Relaxed structures: AgInTe2

Hydrostatic pressure was applied to AgInTe2. The atoms and the lattice relaxed at each pressure.

AgInTe2 (I-42d), at 1 GPa, relaxed in HSE06 (VASP):
{"group": "I-42d", "cell": {"a": 6.478, "c": 12.732}, "sites": [["Ag", "4a", 0, 0, 0], ["In", "4b", 0, 0, 0.5], ["Te", "8d", 0.2484, 0.75, 0.125]]}

AgInTe2 (I-42d), at 1 GPa, relaxed in PBEsol (VASP):
{"group": "I-42d", "cell": {"a": 6.385, "c": 12.682}, "sites": [["Ag", "4a", 0, 0, 0], ["In", "4b", 0, 0, 0.5], ["Te", "8d", 0.2406, 0.75, 0.125]]}

AgInTe2 (I-42d), at 1 GPa, relaxed in r2SCAN (VASP):
{"group": "I-42d", "cell": {"a": 6.466, "c": 12.741}, "sites": [["Ag", "4a", 0, 0, 0], ["In", "4b", 0, 0, 0.5], ["Te", "8d", 0.2456, 0.75, 0.125]]}

AgInTe2 (I-42d), at 2 GPa, relaxed in HSE06 (VASP):
{"group": "I-42d", "cell": {"a": 6.431, "c": 12.642}, "sites": [["Ag", "4a", 0, 0, 0], ["In", "4b", 0, 0, 0.5], ["Te", "8d", 0.2474, 0.75, 0.125]]}

AgInTe2 (I-42d), at 2 GPa, relaxed in PBEsol (VASP):
{"group": "I-42d", "cell": {"a": 6.345, "c": 12.598}, "sites": [["Ag", "4a", 0, 0, 0], ["In", "4b", 0, 0, 0.5], ["Te", "8d", 0.2402, 0.75, 0.125]]}

AgInTe2 (I-42d), at 2 GPa, relaxed in r2SCAN (VASP):
{"group": "I-42d", "cell": {"a": 6.422, "c": 12.655}, "sites": [["Ag", "4a", 0, 0, 0], ["In", "4b", 0, 0, 0.5], ["Te", "8d", 0.2448, 0.75, 0.125]]}

AgInTe2 (I-42d), at 3 GPa, relaxed in HSE06 (VASP):
{"group": "I-42d", "cell": {"a": 6.39, "c": 12.56}, "sites": [["Ag", "4a", 0, 0, 0], ["In", "4b", 0, 0, 0.5], ["Te", "8d", 0.2466, 0.75, 0.125]]}

AgInTe2 (I-42d), at 3 GPa, relaxed in PBEsol (VASP):
{"group": "I-42d", "cell": {"a": 6.309, "c": 12.521}, "sites": [["Ag", "4a", 0, 0, 0], ["In", "4b", 0, 0, 0.5], ["Te", "8d", 0.2399, 0.75, 0.125]]}

AgInTe2 (I-42d), at 3 GPa, relaxed in r2SCAN (VASP):
{"group": "I-42d", "cell": {"a": 6.383, "c": 12.575}, "sites": [["Ag", "4a", 0, 0, 0], ["In", "4b", 0, 0, 0.5], ["Te", "8d", 0.2442, 0.75, 0.125]]}

AgInTe2 (I-42d), at 4 GPa, relaxed in HSE06 (VASP):
{"group": "I-42d", "cell": {"a": 6.351, "c": 12.498}, "sites": [["Ag", "4a", 0, 0, 0], ["In", "4b", 0, 0, 0.5], ["Te", "8d", 0.2459, 0.75, 0.125]]}

AgInTe2 (I-42d), at 4 GPa, relaxed in PBEsol (VASP):
{"group": "I-42d", "cell": {"a": 6.276, "c": 12.449}, "sites": [["Ag", "4a", 0, 0, 0], ["In", "4b", 0, 0, 0.5], ["Te", "8d", 0.2396, 0.75, 0.125]]}

AgInTe2 (I-42d), at 4 GPa, relaxed in r2SCAN (VASP):
{"group": "I-42d", "cell": {"a": 6.348, "c": 12.501}, "sites": [["Ag", "4a", 0, 0, 0], ["In", "4b", 0, 0, 0.5], ["Te", "8d", 0.2437, 0.75, 0.125]]}
